Relaxed structures: In4Al2As3Sb3

A uniaxial stress strained In4Al2As3Sb3 along [11-20]. Positive strain is tensile. Indices refer to the conventional cell of the ordered crystal (P3m1). The atoms and the rest of the lattice relaxed, so that the only stress is the imposed one.

In4Al2As3Sb3 (P3m1), -1.6% uniaxial strain along [11-20], relaxed in PBEsol (VASP):
{"group": "Cm", "cell": {"a": 7.629, "b": 4.308, "c": 21.473, "beta": 90.41}, "sites": [["Al", "2a", 0.1669, 0.5, 0.3214], ["Al", "2a", 0.3349, 0, 0.6692], ["As", "2a", 0.1653, 0.5, 0.2071], ["As", "2a", 0.3324, 0, 0.0445], ["As", "2a", 0.4992, 0.5, 0.882], ["In", "2a", 0.0008, 0, 0.0049], ["In", "2a", 0.0018, 0, 0.4931], ["In", "2a", 0.1677, 0.5, 0.8422], ["In", "2a", 0.3338, 0, 0.1672], ["Sb", "2a", 0.1665, 0.5, 0.7103], ["Sb", "2a", 0.3321, 0, 0.5453], ["Sb", "2a", 0.4984, 0.5, 0.3627]]}

In4Al2As3Sb3 (P3m1), -0.8% uniaxial strain along [11-20], relaxed in PBEsol (VASP):
{"group": "Cm", "cell": {"a": 7.608, "b": 4.343, "c": 21.439, "beta": 90.2}, "sites": [["Al", "2a", 0.1668, 0.5, 0.3215], ["Al", "2a", 0.3344, 0, 0.6693], ["As", "2a", 0.1659, 0.5, 0.207], ["As", "2a", 0.3328, 0, 0.0444], ["As", "2a", 0.4996, 0.5, 0.8819], ["In", "2a", 0.0004, 0, 0.005], ["In", "2a", 0.0011, 0, 0.4933], ["In", "2a", 0.1672, 0.5, 0.8423], ["In", "2a", 0.3336, 0, 0.1673], ["Sb", "2a", 0.1668, 0.5, 0.7102], ["Sb", "2a", 0.3324, 0, 0.5452], ["Sb", "2a", 0.499, 0.5, 0.3626]]}

In4Al2As3Sb3 (P3m1), +0.8% uniaxial strain along [11-20], relaxed in PBEsol (VASP):
{"group": "Cm", "cell": {"a": 7.552, "b": 4.413, "c": 21.382, "beta": 90.23}, "sites": [["Al", "2a", 0.1677, 0.5, 0.6695], ["Al", "2a", 0.3335, 0, 0.3216], ["As", "2a", 0.1661, 0.5, 0.0442], ["As", "2a", 0.3326, 0, 0.2068], ["As", "2a", 0.4996, 0.5, 0.8817], ["In", "2a", 0.0005, 0, 0.0052], ["In", "2a", 0.0013, 0, 0.4935], ["In", "2a", 0.1669, 0.5, 0.1675], ["In", "2a", 0.3339, 0, 0.8425], ["Sb", "2a", 0.1658, 0.5, 0.545], ["Sb", "2a", 0.3333, 0, 0.71], ["Sb", "2a", 0.499, 0.5, 0.3624]]}

In4Al2As3Sb3 (P3m1), +1.6% uniaxial strain along [11-20], relaxed in PBEsol (VASP):
{"group": "Cm", "cell": {"a": 7.531, "b": 4.448, "c": 21.349, "beta": 90.45}, "sites": [["Al", "2a", 0.1682, 0.5, 0.6696], ["Al", "2a", 0.3337, 0, 0.3217], ["As", "2a", 0.1657, 0.5, 0.0441], ["As", "2a", 0.332, 0, 0.2067], ["As", "2a", 0.4992, 0.5, 0.8816], ["In", "2a", 0.0008, 0, 0.0053], ["In", "2a", 0.002, 0, 0.4937], ["In", "2a", 0.1672, 0.5, 0.1676], ["In", "2a", 0.3344, 0, 0.8426], ["Sb", "2a", 0.1655, 0.5, 0.5448], ["Sb", "2a", 0.333, 0, 0.7099], ["Sb", "2a", 0.4984, 0.5, 0.3623]]}

In4Al2As3Sb3 (P3m1), +1.6% uniaxial strain along [11-20], other dimensions held, relaxed in PBEsol (VASP):
{"group": "Cm", "cell": {"a": 7.583, "b": 4.448, "c": 21.403, "beta": 90.0}, "sites": [["Al", "2a", 0.1681, 0.5, 0.3305], ["Al", "2a", 0.3333, 0, 0.6782], ["As", "2a", 0.166, 0.5, 0.9559], ["As", "2a", 0.3323, 0, 0.7932], ["As", "2a", 0.4996, 0.5, 0.1184], ["In", "2a", 0.0009, 0, 0.9946], ["In", "2a", 0.0016, 0, 0.5062], ["In", "2a", 0.1672, 0.5, 0.8323], ["In", "2a", 0.3345, 0, 0.1574], ["Sb", "2a", 0.1652, 0.5, 0.4553], ["Sb", "2a", 0.3331, 0, 0.2902], ["Sb", "2a", 0.4982, 0.5, 0.6377]]}
